Computed properties of Nb8Ge (Fmmm)

The starting structure is a calculated one from the Alexandria database (agm005548337).

We optimised the atoms and lattice with plane-wave r2SCAN in our DFT code, keeping the symmetry. We then ran the hybrid HSE06 (our DFT code) on the result. For comparison we relaxed it with PBEsol (our DFT code) and the machine-learned potential PET-OMat-S.

Computing times, on virtual CPUs of a shared AMD EPYC server
Method | k-points | One run
r2SCAN (our DFT code) | 7×7×7 | 63 s on 1 CPU
r2SCAN (VASP) | 7×7×7 | not given
PBEsol (our DFT code) | 7×7×7 | 38 s on 1 CPU
MS-B86bl (VASP) | 7×7×7 | not given
r2SCAN+rVV10 (our DFT code) | 7×7×7 | 49 s on 1 CPU
HSE06 (our DFT code) | 7×7×7 | 54 s on 8 CPUs
HISS (our DFT code) | 7×7×7 | 54 s on 8 CPUs
PET-OMat-S | n/a | under 1 s on 1 CPU
One run is the wall time to compute the 9-atom cell from scratch, at fixed geometry with those k-points, plus any analysis of its bands, orbitals and charges, which differs between methods.

HSE06 tends to make a metal's bands too wide and its moments too large, so a GGA is often nearer to measurement. The density of states is a broadened average over interpolated bands, and can be 20% or more from the value at the Fermi level itself.

The crystal is orthorhombic (Fmmm). Its primitive cell in extended XYZ format, in Å:
9
Lattice="4.6382 0 0 2.3191 -4.9069 0 2.3191 0 -6.9945" pbc="T T T"
Ge 0 0 0
Nb 2.319 -1.67 0
Nb 4.638 -3.237 0
Nb 2.319 0 -2.276
Nb 4.638 0 -4.719
Nb 4.638 -3.288 -4.686
Nb 4.638 -1.619 -2.309
Nb 2.319 -1.619 -4.686
Nb 6.957 -3.288 -2.309

Property | r2SCAN | HSE06 | PBEsol | PET-OMat-S
Formation energy (eV/atom) | −0.080 | n/a | −0.081 | −0.055
Volume per atom (Å³) | 17.69 | n/a | 17.21 | 18.04
Bulk modulus (GPa) | n/a | n/a | 182 | 166
Density of states at E_F (states/eV per atom) | 0.89 | 0.71 | 0.95 | n/a
Shear modulus (GPa) | n/a | n/a | 50 | 36
Debye temperature from elasticity (K) | n/a | n/a | 312 | 266
Highest phonon at Γ (cm⁻¹) | n/a | n/a | 229 | 207

It has no band gap in r2SCAN, and the states at the Fermi level are mainly Nb d. It has none in HSE06 or HISS either.

At 0 K, PBEsol finds no imaginary vibration at the zone centre.